Relaxed structures: TiSnS4

In TiSnS4, one Ti atom in 4 was replaced by Sc, Sb or Ta. All runs used one cell of 24 atoms, in which the atoms and the lattice relaxed.

Sc substituting for Ti in TiSnS4 (P-3m1), 1 in 4, relaxed in PBE+D3(BJ) (VASP):
{"group": "P-3m1", "cell": {"a": 7.14, "c": 11.109}, "sites": [["S", "2d", "1/3", "2/3", 0.3641], ["S", "2d", "1/3", "2/3", 0.878], ["S", "6i", 0.1666, 0.3333, 0.6362], ["S", "6i", 0.1742, 0.3485, 0.1224], ["Sc", "1a", 0, 0, 0], ["Sn", "1b", 0, 0, 0.5], ["Sn", "3f", 0, 0.5, 0.5], ["Ti", "3e", 0, 0.5, 0]]}

Sb substituting for Ti in TiSnS4 (P-3m1), 1 in 4, spin-polarized, relaxed in PBE+D3(BJ) (VASP):
{"group": "P-3m1", "cell": {"a": 7.171, "c": 11.352}, "sites": [["S", "2d", "1/3", "2/3", 0.3672], ["S", "2d", "1/3", "2/3", 0.8809], ["S", "6i", 0.1668, 0.3336, 0.6327], ["S", "6i", 0.1746, 0.3491, 0.1215], ["Sb", "1a", 0, 0, 0], ["Sn", "1b", 0, 0, 0.5], ["Sn", "3f", 0, 0.5, 0.5], ["Ti", "3e", 0, 0.5, 0]]}

Ta substituting for Ti in TiSnS4 (P-3m1), 1 in 4, relaxed in PBE+D3(BJ) (VASP):
{"group": "P-3m1", "cell": {"a": 7.042, "c": 11.409}, "sites": [["S", "2d", "1/3", "2/3", 0.3661], ["S", "2d", "1/3", "2/3", 0.8803], ["S", "6i", 0.1667, 0.3334, 0.634], ["S", "6i", 0.1669, 0.3338, 0.1229], ["Sn", "1b", 0, 0, 0.5], ["Sn", "3f", 0, 0.5, 0.5], ["Ta", "1a", 0, 0, 0], ["Ti", "3e", 0, 0.5, 0]]}
